Relaxed structures: LaPdTe

In LaPdTe, every Pd atom was replaced by Cu or Pt. Each began in the structure of LaPdTe, and the atoms and the lattice relaxed within its symmetry.

LaPdTe (P-6m2), relaxed in PBEsol (our DFT code):
{"group": "P-6m2", "cell": {"a": 4.537, "c": 4.117}, "sites": [["La", "1e", "2/3", "1/3", 0], ["Pd", "1b", 0, 0, 0.5], ["Te", "1d", "1/3", "2/3", 0.5]]}

LaPdTe (P-6m2), relaxed in SG4 (VASP):
{"group": "P-6m2", "cell": {"a": 4.531, "c": 4.101}, "sites": [["La", "1e", "2/3", "1/3", 0], ["Pd", "1b", 0, 0, 0.5], ["Te", "1d", "1/3", "2/3", 0.5]]}

LaPdTe (P-6m2), relaxed in AM05+SOC (VASP):
{"group": "P-6m2", "cell": {"a": 4.535, "c": 4.114}, "sites": [["La", "1e", "2/3", "1/3", 0], ["Pd", "1b", 0, 0, 0.5], ["Te", "1d", "1/3", "2/3", 0.5]]}

LaPdTe (P-6m2), relaxed in r2SCAN+rVV10 (VASP):
{"group": "P-6m2", "cell": {"a": 4.56, "c": 4.207}, "sites": [["La", "1e", "2/3", "1/3", 0], ["Pd", "1b", 0, 0, 0.5], ["Te", "1d", "1/3", "2/3", 0.5]]}

LaPdTe (P-6m2), relaxed in HSE06 (our DFT code):
{"group": "P-6m2", "cell": {"a": 4.558, "c": 4.218}, "sites": [["La", "1e", "2/3", "1/3", 0], ["Pd", "1b", 0, 0, 0.5], ["Te", "1d", "1/3", "2/3", 0.5]]}

LaPdTe (P-6m2), relaxed in HSE12 (our DFT code):
{"group": "P-6m2", "cell": {"a": 4.55, "c": 4.233}, "sites": [["La", "1e", "2/3", "1/3", 0], ["Pd", "1b", 0, 0, 0.5], ["Te", "1d", "1/3", "2/3", 0.5]]}

LaPdTe (P-6m2), relaxed in rev-vdW-DF2 (CP2K):
{"group": "P-6m2", "cell": {"a": 4.64, "c": 4.157}, "sites": [["La", "1e", "2/3", "1/3", 0], ["Pd", "1b", 0, 0, 0.5], ["Te", "1d", "1/3", "2/3", 0.5]]}

LaCuTe (P-6m2), unstable to distortion according to a learned potential, relaxed in r2SCAN (our DFT code):
{"group": "P-6m2", "cell": {"a": 4.427, "c": 4.348}, "sites": [["Cu", "1b", 0, 0, 0.5], ["La", "1e", "2/3", "1/3", 0], ["Te", "1d", "1/3", "2/3", 0.5]]}

LaCuTe (P-6m2), unstable to distortion according to a learned potential, relaxed in PBEsol (our DFT code):
{"group": "P-6m2", "cell": {"a": 4.395, "c": 4.217}, "sites": [["Cu", "1b", 0, 0, 0.5], ["La", "1e", "2/3", "1/3", 0], ["Te", "1d", "1/3", "2/3", 0.5]]}

LaCuTe (P-6m2), unstable to distortion according to a learned potential, relaxed in SG4 (VASP):
{"group": "P-6m2", "cell": {"a": 4.395, "c": 4.193}, "sites": [["Cu", "1b", 0, 0, 0.5], ["La", "1e", "2/3", "1/3", 0], ["Te", "1d", "1/3", "2/3", 0.5]]}

LaCuTe (P-6m2), unstable to distortion according to a learned potential, relaxed in AM05+SOC (VASP):
{"group": "P-6m2", "cell": {"a": 4.4, "c": 4.206}, "sites": [["Cu", "1b", 0, 0, 0.5], ["La", "1e", "2/3", "1/3", 0], ["Te", "1d", "1/3", "2/3", 0.5]]}

LaCuTe (P-6m2), unstable to distortion according to a learned potential, relaxed in r2SCAN+rVV10 (VASP):
{"group": "P-6m2", "cell": {"a": 4.417, "c": 4.315}, "sites": [["Cu", "1b", 0, 0, 0.5], ["La", "1e", "2/3", "1/3", 0], ["Te", "1d", "1/3", "2/3", 0.5]]}

LaCuTe (P-6m2), unstable to distortion according to a learned potential, relaxed in HSE06 (our DFT code):
{"group": "P-6m2", "cell": {"a": 4.419, "c": 4.338}, "sites": [["Cu", "1b", 0, 0, 0.5], ["La", "1e", "2/3", "1/3", 0], ["Te", "1d", "1/3", "2/3", 0.5]]}

LaCuTe (P-6m2), unstable to distortion according to a learned potential, relaxed in HSE12 (our DFT code):
{"group": "P-6m2", "cell": {"a": 4.421, "c": 4.335}, "sites": [["Cu", "1b", 0, 0, 0.5], ["La", "1e", "2/3", "1/3", 0], ["Te", "1d", "1/3", "2/3", 0.5]]}

LaCuTe (P-6m2), unstable to distortion according to a learned potential, relaxed in rev-vdW-DF2 (CP2K):
{"group": "P-6m2", "cell": {"a": 4.542, "c": 4.203}, "sites": [["Cu", "1b", 0, 0, 0.5], ["La", "1e", "2/3", "1/3", 0], ["Te", "1d", "1/3", "2/3", 0.5]]}

LaPtTe (P-6m2), relaxed in PBEsol (our DFT code):
{"group": "P-6m2", "cell": {"a": 4.536, "c": 4.122}, "sites": [["La", "1e", "2/3", "1/3", 0], ["Pt", "1b", 0, 0, 0.5], ["Te", "1d", "1/3", "2/3", 0.5]]}

LaPtTe (P-6m2), relaxed in SG4 (VASP):
{"group": "P-6m2", "cell": {"a": 4.527, "c": 4.106}, "sites": [["La", "1e", "2/3", "1/3", 0], ["Pt", "1b", 0, 0, 0.5], ["Te", "1d", "1/3", "2/3", 0.5]]}

LaPtTe (P-6m2), relaxed in AM05+SOC (VASP):
{"group": "P-6m2", "cell": {"a": 4.527, "c": 4.12}, "sites": [["La", "1e", "2/3", "1/3", 0], ["Pt", "1b", 0, 0, 0.5], ["Te", "1d", "1/3", "2/3", 0.5]]}

LaPtTe (P-6m2), relaxed in r2SCAN+rVV10 (VASP):
{"group": "P-6m2", "cell": {"a": 4.549, "c": 4.213}, "sites": [["La", "1e", "2/3", "1/3", 0], ["Pt", "1b", 0, 0, 0.5], ["Te", "1d", "1/3", "2/3", 0.5]]}

LaPtTe (P-6m2), relaxed in HSE06 (our DFT code):
{"group": "P-6m2", "cell": {"a": 4.537, "c": 4.237}, "sites": [["La", "1e", "2/3", "1/3", 0], ["Pt", "1b", 0, 0, 0.5], ["Te", "1d", "1/3", "2/3", 0.5]]}

LaPtTe (P-6m2), relaxed in HSE12 (our DFT code):
{"group": "P-6m2", "cell": {"a": 4.529, "c": 4.247}, "sites": [["La", "1e", "2/3", "1/3", 0], ["Pt", "1b", 0, 0, 0.5], ["Te", "1d", "1/3", "2/3", 0.5]]}

LaPtTe (P-6m2), relaxed in rev-vdW-DF2 (CP2K):
{"group": "P-6m2", "cell": {"a": 4.636, "c": 4.158}, "sites": [["La", "1e", "2/3", "1/3", 0], ["Pt", "1b", 0, 0, 0.5], ["Te", "1d", "1/3", "2/3", 0.5]]}

LaCuTe (P-6m2), held on the lattice of LaPdTe, relaxed in r2SCAN (our DFT code):
{"group": "P-6m2", "cell": {"a": 4.572, "c": 4.237}, "sites": [["Cu", "1b", 0, 0, 0.5], ["La", "1e", "2/3", "1/3", 0], ["Te", "1d", "1/3", "2/3", 0.5]]}

LaCuTe (P-6m2), held on the lattice of LaPdTe, relaxed in PBEsol (our DFT code):
{"group": "P-6m2", "cell": {"a": 4.537, "c": 4.117}, "sites": [["Cu", "1b", 0, 0, 0.5], ["La", "1e", "2/3", "1/3", 0], ["Te", "1d", "1/3", "2/3", 0.5]]}

LaCuTe (P-6m2), held on the lattice of LaPdTe, relaxed in SG4 (VASP):
{"group": "P-6m2", "cell": {"a": 4.531, "c": 4.101}, "sites": [["Cu", "1b", 0, 0, 0.5], ["La", "1e", "2/3", "1/3", 0], ["Te", "1d", "1/3", "2/3", 0.5]]}

LaCuTe (P-6m2), held on the lattice of LaPdTe, relaxed in AM05+SOC (VASP):
{"group": "P-6m2", "cell": {"a": 4.535, "c": 4.114}, "sites": [["Cu", "1b", 0, 0, 0.5], ["La", "1e", "2/3", "1/3", 0], ["Te", "1d", "1/3", "2/3", 0.5]]}

LaCuTe (P-6m2), held on the lattice of LaPdTe, relaxed in r2SCAN+rVV10 (VASP):
{"group": "P-6m2", "cell": {"a": 4.56, "c": 4.207}, "sites": [["Cu", "1b", 0, 0, 0.5], ["La", "1e", "2/3", "1/3", 0], ["Te", "1d", "1/3", "2/3", 0.5]]}

LaCuTe (P-6m2), held on the lattice of LaPdTe, relaxed in HSE06 (our DFT code):
{"group": "P-6m2", "cell": {"a": 4.558, "c": 4.218}, "sites": [["Cu", "1b", 0, 0, 0.5], ["La", "1e", "2/3", "1/3", 0], ["Te", "1d", "1/3", "2/3", 0.5]]}

LaCuTe (P-6m2), held on the lattice of LaPdTe, relaxed in HSE12 (our DFT code):
{"group": "P-6m2", "cell": {"a": 4.55, "c": 4.233}, "sites": [["Cu", "1b", 0, 0, 0.5], ["La", "1e", "2/3", "1/3", 0], ["Te", "1d", "1/3", "2/3", 0.5]]}

LaCuTe (P-6m2), held on the lattice of LaPdTe, relaxed in rev-vdW-DF2 (CP2K):
{"group": "P-6m2", "cell": {"a": 4.639, "c": 4.157}, "sites": [["Cu", "1b", 0, 0, 0.5], ["La", "1e", "2/3", "1/3", 0], ["Te", "1d", "1/3", "2/3", 0.5]]}
